Relaxed structures: SnGeO2

One point defect at a time was put into SnGeO2: Sn-on-Ge antisite; Sn vacancy; Ge-on-Sn antisite. The perfect cell has 32 atoms. Its lattice was held, and the atoms relaxed.

A neutral Sn vacancy in SnGeO2 (P4/nmm), 32-atom cell, relaxed in rev-vdW-DF2 (VASP):
{"group": "P4mm", "cell": {"a": 7.459, "c": 9.223}, "sites": [["Ge", "1a", 0, 0, 0.1139], ["Ge", "1b", 0.5, 0.5, 0.1053], ["Ge", "2c", 0, 0.5, 0.1097], ["Ge", "4d", 0.2467, 0.2467, 0.8901], ["O", "4e", 0, 0.2422, 0.5083], ["O", "4e", 0, 0.2492, 0.0012], ["O", "4f", 0.2304, 0.5, 0.4881], ["O", "4f", 0.2502, 0.5, 0.9972], ["Sn", "1a", 0, 0, 0.6337], ["Sn", "2c", 0, 0.5, 0.6203], ["Sn", "4d", 0.2536, 0.2536, 0.3792]]}
